Relaxed structures: CdZnSn2O6

Biaxial strain was applied to CdZnSn2O6 in the (0001) plane. Positive strain is tensile. The atoms and the rest of the lattice relaxed, so that the only stress is the imposed one.

CdZnSn2O6 (R3), -0.8% biaxial strain in the (0001) plane, relaxed in PBE (VASP):
{"group": "R3", "cell": {"a": 5.434, "c": 14.812}, "sites": [["Cd", "3a", 0, 0, 0.6316], ["O", "9b", 0.0021, 0.6909, 0.7554], ["O", "9b", 0.063, 0.3578, 0.9135], ["Sn", "3a", 0, 0, 0.1513], ["Sn", "3a", 0, 0, 0.8462], ["Zn", "3a", 0, 0, 0.3644]]}

CdZnSn2O6 (R3), -1.6% biaxial strain in the (0001) plane, relaxed in PBE (VASP):
{"group": "R3", "cell": {"a": 5.39, "c": 14.925}, "sites": [["Cd", "3a", 0, 0, 0.6329], ["O", "9b", 0.0016, 0.6905, 0.7554], ["O", "9b", 0.0631, 0.3578, 0.9135], ["Sn", "3a", 0, 0, 0.1515], ["Sn", "3a", 0, 0, 0.8459], ["Zn", "3a", 0, 0, 0.3631]]}

CdZnSn2O6 (R3), -2.4% biaxial strain in the (0001) plane, relaxed in PBE (VASP):
{"group": "R3", "cell": {"a": 5.347, "c": 15.042}, "sites": [["Cd", "3a", 0, 0, 0.6342], ["O", "9b", 0.001, 0.6899, 0.7555], ["O", "9b", 0.063, 0.3578, 0.9134], ["Sn", "3a", 0, 0, 0.1516], ["Sn", "3a", 0, 0, 0.8457], ["Zn", "3a", 0, 0, 0.3618]]}

CdZnSn2O6 (R3), -2.4% biaxial strain in the (0001) plane, other dimensions held, relaxed in PBE (VASP):
{"group": "R3", "cell": {"a": 5.347, "c": 14.703}, "sites": [["Cd", "3a", 0, 0, 0.6322], ["O", "9b", 0.0231, 0.6667, 0.4218], ["O", "9b", 0.0648, 0.3586, 0.9147], ["Sn", "3a", 0, 0, 0.1504], ["Sn", "3a", 0, 0, 0.8465], ["Zn", "3a", 0, 0, 0.3615]]}
